Relaxed structures: LaY2In3

In LaY2In3, a fraction x of the La atoms was replaced by Ce. Every composition used one cell of 12 atoms with 2 of these sites, and the atoms and the lattice relaxed.

LaY2In3 (P4/mmm), relaxed in PBEsol (our DFT code):
{"group": "P4/mmm", "cell": {"a": 3.745, "c": 11.461}, "sites": [["In", "1d", 0.5, 0.5, 0.5], ["In", "2h", 0.5, 0.5, 0.1832], ["La", "1a", 0, 0, 0], ["Y", "2g", 0, 0, 0.3406]]}

LaY2In3 (P4/mmm), relaxed in HSE06 (our DFT code):
{"group": "P4/mmm", "cell": {"a": 3.807, "c": 11.555}, "sites": [["In", "1d", 0.5, 0.5, 0.5], ["In", "2h", 0.5, 0.5, 0.1837], ["La", "1a", 0, 0, 0], ["Y", "2g", 0, 0, 0.3408]]}

CeY2In3 (P4/mmm), spin-polarized, relaxed in PBEsol (our DFT code) (doubtful: a reported test of magnetic order or of stability may not show what is said of it):
{"group": "P4/mmm", "cell": {"a": 3.431, "c": 13.044}, "sites": [["Ce", "1a", 0, 0, 0], ["In", "1d", 0.5, 0.5, 0.5], ["In", "2h", 0.5, 0.5, 0.1717], ["Y", "2g", 0, 0, 0.3368]]}

CeY2In3 (P4/mmm), spin-polarized, relaxed in r2SCAN (VASP) (doubtful):
{"group": "P4/mmm", "cell": {"a": 3.492, "c": 13.377}, "sites": [["Ce", "1a", 0, 0, 0], ["In", "1d", 0.5, 0.5, 0.5], ["In", "2h", 0.5, 0.5, 0.1752], ["Y", "2g", 0, 0, 0.3379]]}

CeY2In3 (P4/mmm), spin-polarized, relaxed in HSE06 (our DFT code) (doubtful):
{"group": "P4/mmm", "cell": {"a": 3.517, "c": 13.297}, "sites": [["Ce", "1a", 0, 0, 0], ["In", "1d", 0.5, 0.5, 0.5], ["In", "2h", 0.5, 0.5, 0.1754], ["Y", "2g", 0, 0, 0.3375]]}
